Trigonal W3Ru8Al from first principles

This crystal was built from Nb3Ru8Al (R3m; itself made from Ta3Co8Al by substitution) by replacing Nb by W.

We optimised the atoms and lattice with plane-wave PBEsol, keeping the symmetry. For comparison we relaxed it with the machine-learned potential SevenNet-0.

Computing times, on virtual CPUs of a shared Intel Xeon (Granite Rapids) server
Method | k-points | One run
PBEsol | 8×8×8 | 4.4 min on 1 CPU
r2SCAN | 8×8×8 | 2.5 min on 2 CPUs
SevenNet-0 | n/a | under 1 s on 1 CPU
One run is the wall time to compute the 12-atom cell from scratch, at fixed geometry with those k-points, plus any analysis of its bands, orbitals and charges, which differs between methods.

A machine-learned potential finds that this structure, once disturbed, distorts and gains at least 323 meV per atom. The density of states is a broadened average over interpolated bands, and can be 20% or more from the value at the Fermi level itself.

data_W3Ru8Al
_symmetry_space_group_name_H-M 'R3m'
_symmetry_Int_Tables_number 160
_cell_length_a 4.983
_cell_length_b 4.983
_cell_length_c 24.471
_cell_angle_alpha 90
_cell_angle_beta 90
_cell_angle_gamma 120
loop_
_atom_site_label
_atom_site_fract_x
_atom_site_fract_y
_atom_site_fract_z
Al1 0 0 0.1229
W1 0 0 0.6261
W2 0 0 0.9941
W3 0 0 0.5046
Ru1 0.5003 0.0007 0.0624
Ru2 0.3333 0.1666 0.2301
Ru3 0 0 0.812
Ru4 0 0 0.3129

Volume per atom (Å³): PBEsol gives 14.62, SevenNet-0 gives 15.31
Density of states within 0.4 eV of E_F (states/eV per atom): PBEsol gives 1.16

It has no band gap in PBEsol, and the states at the Fermi level are mainly Ru d.

At 0 K, SevenNet-0 finds it unstable, with imaginary vibration at the zone centre (down to 74i cm⁻¹).